Relaxed structures: ScRh

In ScRh, a fraction x of the Rh atoms was replaced by Ag. Every composition used one cell of 8 atoms with 4 of these sites, and the atoms and the lattice relaxed.

Sc4AgRh3 (Im-3m), relaxed in LDA (Quantum ESPRESSO):
{"group": "Im-3m", "cell": {"a": 6.394}, "sites": [["Ag", "2a", 0, 0, 0], ["Rh", "6b", 0, 0, 0.5], ["Sc", "8c", 0.25, 0.25, 0.25]]}

Sc2AgRh (P4/mmm), relaxed in PBEsol (VASP):
{"group": "P4/mmm", "cell": {"a": 4.661, "c": 3.252}, "sites": [["Ag", "1a", 0, 0, 0], ["Rh", "1c", 0.5, 0.5, 0], ["Sc", "2e", 0, 0.5, 0.5]]}

Sc2AgRh (P4/mmm), relaxed in LDA (Quantum ESPRESSO):
{"group": "P4/mmm", "cell": {"a": 4.607, "c": 3.211}, "sites": [["Ag", "1a", 0, 0, 0], ["Rh", "1c", 0.5, 0.5, 0], ["Sc", "2e", 0, 0.5, 0.5]]}

Sc4Ag3Rh (Im-3m), relaxed in LDA (Quantum ESPRESSO):
{"group": "Im-3m", "cell": {"a": 6.576}, "sites": [["Ag", "6b", 0, 0, 0.5], ["Rh", "2a", 0, 0, 0], ["Sc", "8c", 0.25, 0.25, 0.25]]}
